Relaxed structures: Mo2SSe3

In a sheet of Mo2SSe3, every Mo atom was replaced by Zr, W or Re. Each began in the structure of Mo2SSe3, and the atoms and the in-plane lattice relaxed within its symmetry.

A sheet of Mo2SSe3, relaxed in r2SCAN+rVV10 (VASP):
6
Lattice="3.2726 0 0 0 5.6645 0 0 0 16.3953" pbc="T T F"
Se 1.636 0.46 6.516
Se 0 3.295 6.552
Mo 1.636 2.332 8.212
Mo 0 5.2 8.209
S 1.636 0.46 9.716
Se 0 3.296 9.886

A sheet of Zr2SSe3, relaxed in r2SCAN (VASP):
6
Lattice="3.6771 0 0 0 6.3654 0 0 0 16.4935" pbc="T T F"
Se 1.839 0.496 6.559
Se 0 3.735 6.566
Zr 1.839 2.624 8.188
Zr 0 5.843 8.343
S 1.839 0.535 9.784
Se 0 3.671 9.918

A sheet of Re2SSe3, unstable to distortion according to a learned potential, relaxed in r2SCAN+rVV10 (VASP):
6
Lattice="3.1183 0 0 0 5.8625 0 0 0 16.3713" pbc="T T F"
Se 1.559 0.469 6.335
Se 0 3.478 6.72
Re 1.559 2.114 8.196
Re 0 5.597 8.202
Se 0 3.467 9.686
S 1.559 0.442 9.856

A sheet of Zr2SSe3, held on the lattice of Mo2SSe3, relaxed in r2SCAN (VASP):
6
Lattice="3.2847 0 0 0 5.6855 0 0 0 16.3953" pbc="T T F"
Se 1.642 0.429 6.405
Se 0 3.359 6.377
Zr 1.642 2.343 8.089
Zr 0 5.199 8.349
S 1.642 0.505 9.868
Se 0 3.264 10.002
